Relaxed structures: LiGaSSe

Films of LiGaSSe with (100) faces were cut to different thicknesses. Each has the bulk's composition, and bare surfaces. Indices refer to the conventional cell of the ordered crystal (Pmn21). The in-plane lattice was held at the bulk's, and all atoms relaxed.

The (100) surface of LiGaSSe (Pmn21), 3.9 Å film, relaxed in PBEsol (GPAW):
8
Lattice="8.2927 0 0 0 5.406 0 0 0 14.9383" pbc="T T F"
Se 7.244 1.269 6.268
S 3.135 0.959 6.614
Li 7.34 4.134 6.98
Ga 5.184 1.747 7.117
Ga 3.108 4.45 7.822
Li 0.953 1.431 7.958
S 5.157 3.662 8.324
Se 1.048 3.972 8.67

The (100) surface of LiGaSSe (Pmn21), 5.8 Å film, relaxed in PBEsol (GPAW):
12
Lattice="8.2927 0 0 0 5.406 0 0 0 16.8765" pbc="T T F"
Se 7.146 0.8 6.158
S 3.254 0.642 6.485
Li 1.104 1.905 6.694
Ga 5.197 1.711 6.846
S 5.116 3.444 8.438
Se 1.069 3.65 8.438
Ga 3.085 4.821 8.438
Li 7.25 4.999 8.438
Ga 5.197 1.711 10.03
Li 1.104 1.905 10.182
S 3.254 0.642 10.392
Se 7.146 0.8 10.719

The (100) surface of LiGaSSe (Pmn21), 7.8 Å film, relaxed in PBEsol (GPAW):
16
Lattice="8.2927 0 0 0 5.406 0 0 0 18.8148" pbc="T T F"
Se 7.098 0.88 6.01
S 3.236 0.66 6.517
Li 1.036 1.816 6.846
Ga 5.204 1.677 6.952
Li 7.243 4.852 8.13
Ga 3.081 4.741 8.364
S 5.086 3.432 8.489
Se 1.096 3.566 8.584
Se 7.197 0.863 10.231
S 3.206 0.729 10.326
Ga 5.212 2.038 10.451
Li 1.05 2.149 10.684
Ga 3.088 4.38 11.863
Li 7.257 4.519 11.969
S 5.057 3.363 12.298
Se 1.194 3.583 12.805

The (100) surface of LiGaSSe (Pmn21), 9.7 Å film, relaxed in PBEsol (GPAW):
20
Lattice="8.2927 0 0 0 5.406 0 0 0 20.7531" pbc="T T F"
Se 7.124 0.863 6.034
S 3.291 0.615 6.549
Li 1.117 1.791 6.684
Ga 5.229 1.676 6.951
Li 7.253 4.89 8.186
Se 1.083 3.567 8.359
Ga 3.084 4.727 8.426
S 5.108 3.431 8.501
S 3.207 0.7 10.377
Se 7.12 0.726 10.377
Ga 5.192 1.997 10.377
Li 0.995 2.111 10.377
S 5.108 3.431 12.252
Ga 3.084 4.727 12.327
Se 1.083 3.567 12.394
Li 7.253 4.89 12.567
Ga 5.229 1.676 13.802
Li 1.117 1.791 14.069
S 3.291 0.615 14.204
Se 7.124 0.863 14.72
